Relaxed structures: SrYGa

In SrYGa, every Ga atom was replaced by Si or Zn. Each began in the structure of SrYGa, and the atoms and the lattice relaxed within its symmetry.

SrYGa (I4/mmm), relaxed in PBEsol (our DFT code):
{"group": "I4/mmm", "cell": {"a": 4.948, "c": 15.054}, "sites": [["Ga", "4e", 0, 0, 0.3908], ["Sr", "4e", 0, 0, 0.1825], ["Y", "4c", 0, 0.5, 0]]}

SrYGa (I4/mmm), relaxed in BEEF-vdW (VASP):
{"group": "I4/mmm", "cell": {"a": 5.02, "c": 15.42}, "sites": [["Ga", "4e", 0, 0, 0.3898], ["Sr", "4e", 0, 0, 0.1805], ["Y", "4c", 0, 0.5, 0]]}

SrYGa (I4/mmm), relaxed in r2SCAN+SOC (our DFT code):
{"group": "I4/mmm", "cell": {"a": 5.064, "c": 15.069}, "sites": [["Ga", "4e", 0, 0, 0.3931], ["Sr", "4e", 0, 0, 0.1836], ["Y", "4c", 0, 0.5, 0]]}

SrYGa (I4/mmm), relaxed in HSE06 (our DFT code):
{"group": "I4/mmm", "cell": {"a": 5.113, "c": 15.039}, "sites": [["Ga", "4e", 0, 0, 0.395], ["Sr", "4e", 0, 0, 0.1839], ["Y", "4c", 0, 0.5, 0]]}

SrYSi (I4/mmm), relaxed in PBEsol (our DFT code):
{"group": "I4/mmm", "cell": {"a": 4.58, "c": 16.508}, "sites": [["Si", "4e", 0, 0, 0.3801], ["Sr", "4e", 0, 0, 0.179], ["Y", "4c", 0, 0.5, 0]]}

SrYSi (I4/mmm), relaxed in BEEF-vdW (VASP):
{"group": "I4/mmm", "cell": {"a": 4.641, "c": 16.671}, "sites": [["Si", "4e", 0, 0, 0.38], ["Sr", "4e", 0, 0, 0.1782], ["Y", "4c", 0, 0.5, 0]]}

SrYSi (I4/mmm), relaxed in r2SCAN+SOC (our DFT code):
{"group": "I4/mmm", "cell": {"a": 4.656, "c": 16.667}, "sites": [["Si", "4e", 0, 0, 0.3803], ["Sr", "4e", 0, 0, 0.1789], ["Y", "4c", 0, 0.5, 0]]}

SrYSi (I4/mmm), relaxed in HSE06 (our DFT code):
{"group": "I4/mmm", "cell": {"a": 4.678, "c": 16.604}, "sites": [["Si", "4e", 0, 0, 0.3809], ["Sr", "4e", 0, 0, 0.179], ["Y", "4c", 0, 0.5, 0]]}

SrYZn (I4/mmm), relaxed in PBEsol (our DFT code):
{"group": "I4/mmm", "cell": {"a": 4.886, "c": 15.44}, "sites": [["Sr", "4e", 0, 0, 0.1836], ["Y", "4c", 0, 0.5, 0], ["Zn", "4e", 0, 0, 0.3914]]}

SrYZn (I4/mmm), relaxed in BEEF-vdW (VASP):
{"group": "I4/mmm", "cell": {"a": 4.955, "c": 16.04}, "sites": [["Sr", "4e", 0, 0, 0.1806], ["Y", "4c", 0, 0.5, 0], ["Zn", "4e", 0, 0, 0.3889]]}

SrYZn (I4/mmm), relaxed in r2SCAN+SOC (our DFT code):
{"group": "I4/mmm", "cell": {"a": 4.966, "c": 15.667}, "sites": [["Sr", "4e", 0, 0, 0.1846], ["Y", "4c", 0, 0.5, 0], ["Zn", "4e", 0, 0, 0.3916]]}

SrYZn (I4/mmm), relaxed in HSE06 (our DFT code):
{"group": "I4/mmm", "cell": {"a": 4.996, "c": 15.975}, "sites": [["Sr", "4e", 0, 0, 0.183], ["Y", "4c", 0, 0.5, 0], ["Zn", "4e", 0, 0, 0.3908]]}

SrYSi (I4/mmm), held on the lattice of SrYGa, relaxed in r2SCAN (our DFT code):
{"group": "I4/mmm", "cell": {"a": 5.065, "c": 15.067}, "sites": [["Si", "4e", 0, 0, 0.3847], ["Sr", "4e", 0, 0, 0.1806], ["Y", "4c", 0, 0.5, 0]]}

SrYSi (I4/mmm), held on the lattice of SrYGa, relaxed in PBEsol (our DFT code):
{"group": "I4/mmm", "cell": {"a": 4.948, "c": 15.053}, "sites": [["Si", "4e", 0, 0, 0.3849], ["Sr", "4e", 0, 0, 0.1806], ["Y", "4c", 0, 0.5, 0]]}

SrYSi (I4/mmm), held on the lattice of SrYGa, relaxed in BEEF-vdW (VASP):
{"group": "I4/mmm", "cell": {"a": 5.02, "c": 15.42}, "sites": [["Si", "4e", 0, 0, 0.3836], ["Sr", "4e", 0, 0, 0.1801], ["Y", "4c", 0, 0.5, 0]]}

SrYSi (I4/mmm), held on the lattice of SrYGa, relaxed in r2SCAN+SOC (our DFT code):
{"group": "I4/mmm", "cell": {"a": 5.064, "c": 15.071}, "sites": [["Si", "4e", 0, 0, 0.3847], ["Sr", "4e", 0, 0, 0.1806], ["Y", "4c", 0, 0.5, 0]]}

SrYSi (I4/mmm), held on the lattice of SrYGa, relaxed in HSE06 (our DFT code):
{"group": "I4/mmm", "cell": {"a": 5.113, "c": 15.038}, "sites": [["Si", "4e", 0, 0, 0.3862], ["Sr", "4e", 0, 0, 0.1816], ["Y", "4c", 0, 0.5, 0]]}
